Relaxed structures from a DFT study of S on O's site in TiO2 (I41/amd)

They can include metastable forms and reference structures, such as a clean host or a free molecule. Learned potentials proposed many of the starting structures, and made any amorphous part.

A periodic cell (O47STi24, charge +5, atomic moments summing to 0.7 μB), relaxed in r2SCAN:
72
Lattice="0 0 9.58 -7.5551 7.5551 0 -9.4438 -1.8888 4.79" pbc="T T T"
S -1.612 0.963 0.801
Ti -3.965 2.899 1.185
Ti -7.345 6.349 1.254
O -9.335 7.166 1.543
O -5.71 2.805 1.582
O -3.717 2.895 3.107
O -11.247 6.555 3.1
O -7.548 2.739 3.201
O -7.571 6.529 3.153
Ti -5.636 -0.982 3.609
Ti -5.672 2.826 3.623
Ti -9.448 2.878 3.599
Ti -9.417 6.63 3.711
O -5.578 0.927 3.971
O -1.864 0.959 3.994
O -13.152 4.703 4
O -9.417 4.699 4.005
O -5.644 4.702 3.999
O -9.416 0.804 4.168
O -5.634 -0.964 5.547
O -13.099 2.814 5.601
O -5.702 2.82 5.573
O -9.467 2.891 5.635
O -9.435 6.631 5.584
Ti -5.648 0.923 5.919
Ti -1.927 0.982 5.979
Ti -9.277 1.172 6.04
Ti -13.112 4.72 5.981
Ti -5.639 4.702 5.999
Ti -9.396 4.789 6.05
O -11.258 0.431 6.321
O -3.805 0.955 6.332
O -7.546 0.806 6.363
O -15.038 4.735 6.379
O -7.527 4.733 6.424
O -11.281 4.755 6.419
O -5.703 0.938 7.945
O -1.917 0.941 7.865
O -9.483 1.017 7.945
O -13.192 4.725 7.984
O -9.399 4.826 7.998
O -5.652 4.762 8
Ti -3.853 0.957 8.278
Ti -7.555 0.898 8.397
Ti -15.044 4.683 8.405
Ti -7.515 4.653 8.381
Ti -11.298 4.763 8.389
Ti -11.348 0.986 8.521
O -7.605 -0.969 8.763
O -7.562 2.83 8.778
O -3.817 2.814 8.784
O -11.302 2.875 8.818
O -11.346 6.646 8.793
O -7.51 6.765 8.983
O -7.578 0.907 10.342
O -11.358 0.972 10.388
O -3.675 0.957 10.353
O -7.596 4.643 10.411
O -15.09 4.703 10.361
O -11.193 4.763 10.406
Ti -7.564 -1.001 10.733
Ti -7.622 2.714 10.803
Ti -11.339 2.895 10.801
Ti -11.488 6.581 10.764
O -9.434 -0.938 11.13
O -5.679 -0.901 11.138
O -9.449 2.802 11.225
O -13.201 2.864 11.194
O -7.515 -0.968 12.732
O -11.306 2.755 12.789
Ti -9.398 -0.943 12.999
Ti -13.196 2.817 13.168
